Relaxed structures: MgCd2ZnTe4

In MgCd2ZnTe4, one Mg atom in 4 was replaced by Be or Na. All runs used one cell of 32 atoms, in which the atoms and the lattice relaxed.

MgCd2ZnTe4 (Pmm2), relaxed in r2SCAN+rVV10:
{"group": "Pmm2", "cell": {"a": 4.505, "b": 9.05, "c": 6.392}, "sites": [["Cd", "2g", 0, 0.2417, 0.9993], ["Mg", "1d", 0.5, 0.5, 0.5015], ["Te", "1a", 0, 0, 0.7227], ["Te", "1b", 0, 0.5, 0.753], ["Te", "2h", 0.5, 0.2408, 0.2635], ["Zn", "1c", 0.5, 0, 0.4973]]}

Be substituting for Mg in MgCd2ZnTe4 (Pmm2), 1 in 4, relaxed in r2SCAN:
{"group": "Fmm2", "cell": {"a": 17.996, "b": 17.997, "c": 12.775}, "sites": [["Be", "4a", 0, 0, 0.6218], ["Cd", "16e", 0.1223, 0.1267, 0.8714], ["Cd", "16e", 0.1229, 0.1265, 0.3786], ["Mg", "4a", 0, 0, 0.1253], ["Mg", "8d", 0.2456, 0, 0.6247], ["Te", "8c", 0, 0.1166, 0.7318], ["Te", "8c", 0, 0.1326, 0.2421], ["Te", "8d", 0.1129, 0, 0.5107], ["Te", "8d", 0.127, 0, 0.0013], ["Te", "16e", 0.1248, 0.2489, 0.0117], ["Te", "16e", 0.249, 0.129, 0.2455], ["Zn", "8b", 0.25, 0.25, 0.1266], ["Zn", "8c", 0, 0.2444, 0.6248]]}

Be substituting for Mg in MgCd2ZnTe4 (Pmm2), 1 in 4, relaxed in PBEsol:
{"group": "Fmm2", "cell": {"a": 17.853, "b": 17.86, "c": 12.639}, "sites": [["Be", "4a", 0, 0, 0.6222], ["Cd", "16e", 0.1222, 0.1267, 0.8712], ["Cd", "16e", 0.1228, 0.1266, 0.3788], ["Mg", "4a", 0, 0, 0.1261], ["Mg", "8d", 0.2452, 0, 0.6248], ["Te", "8c", 0, 0.1162, 0.7317], ["Te", "8c", 0, 0.1335, 0.2425], ["Te", "8d", 0.1122, 0, 0.5101], ["Te", "8d", 0.127, 0, 0.0004], ["Te", "16e", 0.1248, 0.2487, 0.0116], ["Te", "16e", 0.2489, 0.1295, 0.2462], ["Zn", "8b", 0.25, 0.25, 0.1262], ["Zn", "8c", 0, 0.2439, 0.6246]]}

Be substituting for Mg in MgCd2ZnTe4 (Pmm2), 1 in 4, relaxed in r2SCAN+rVV10:
{"group": "Fmm2", "cell": {"a": 17.896, "b": 17.9, "c": 12.703}, "sites": [["Be", "4a", 0, 0, 0.6219], ["Cd", "16e", 0.1221, 0.1269, 0.8714], ["Cd", "16e", 0.123, 0.1265, 0.3786], ["Mg", "4a", 0, 0, 0.1257], ["Mg", "8d", 0.2455, 0, 0.6247], ["Te", "8c", 0, 0.1165, 0.7317], ["Te", "8c", 0, 0.1329, 0.2421], ["Te", "8d", 0.1129, 0, 0.5106], ["Te", "8d", 0.127, 0, 0.0012], ["Te", "16e", 0.1248, 0.2489, 0.0118], ["Te", "16e", 0.249, 0.1291, 0.2456], ["Zn", "8b", 0.25, 0.25, 0.1264], ["Zn", "8c", 0, 0.2442, 0.6248]]}

Na substituting for Mg in MgCd2ZnTe4 (Pmm2), 1 in 4, relaxed in r2SCAN:
{"group": "Fmm2", "cell": {"a": 18.137, "b": 18.363, "c": 12.848}, "sites": [["Cd", "16e", 0.1253, 0.1308, 0.8758], ["Cd", "16e", 0.126, 0.128, 0.3757], ["Mg", "4a", 0, 0, 0.1222], ["Mg", "8d", 0.2482, 0, 0.1218], ["Na", "4a", 0, 0, 0.6309], ["Te", "8c", 0, 0.1266, 0.244], ["Te", "8c", 0, 0.1385, 0.7492], ["Te", "8d", 0.1237, 0, 0.9948], ["Te", "8d", 0.1308, 0, 0.4932], ["Te", "16e", 0.125, 0.2491, 0.5142], ["Te", "16e", 0.2497, 0.1299, 0.7415], ["Zn", "8b", 0.25, 0.25, 0.1265], ["Zn", "8c", 0, 0.2466, 0.1297]]}

Na substituting for Mg in MgCd2ZnTe4 (Pmm2), 1 in 4, relaxed in PBEsol:
{"group": "Fmm2", "cell": {"a": 17.964, "b": 18.231, "c": 12.729}, "sites": [["Cd", "16e", 0.1253, 0.1312, 0.8759], ["Cd", "16e", 0.1261, 0.1282, 0.3758], ["Mg", "4a", 0, 0, 0.1225], ["Mg", "8d", 0.2483, 0, 0.1221], ["Na", "4a", 0, 0, 0.6329], ["Te", "8c", 0, 0.1271, 0.2447], ["Te", "8c", 0, 0.1391, 0.7495], ["Te", "8d", 0.1238, 0, 0.993], ["Te", "8d", 0.13, 0, 0.4923], ["Te", "16e", 0.125, 0.249, 0.514], ["Te", "16e", 0.2497, 0.1304, 0.742], ["Zn", "8b", 0.25, 0.25, 0.1263], ["Zn", "8c", 0, 0.2463, 0.1291]]}

Na substituting for Mg in MgCd2ZnTe4 (Pmm2), 1 in 4, relaxed in r2SCAN+rVV10:
{"group": "Fmm2", "cell": {"a": 18.021, "b": 18.256, "c": 12.78}, "sites": [["Cd", "16e", 0.1255, 0.131, 0.8756], ["Cd", "16e", 0.1258, 0.1281, 0.3759], ["Mg", "4a", 0, 0, 0.1219], ["Mg", "8d", 0.2484, 0, 0.122], ["Na", "4a", 0, 0, 0.6327], ["Te", "8c", 0, 0.1267, 0.2439], ["Te", "8c", 0, 0.1387, 0.749], ["Te", "8d", 0.1239, 0, 0.9944], ["Te", "8d", 0.1299, 0, 0.4937], ["Te", "16e", 0.1251, 0.2491, 0.5142], ["Te", "16e", 0.2499, 0.1299, 0.7415], ["Zn", "8b", 0.25, 0.25, 0.1264], ["Zn", "8c", 0, 0.2464, 0.1289]]}
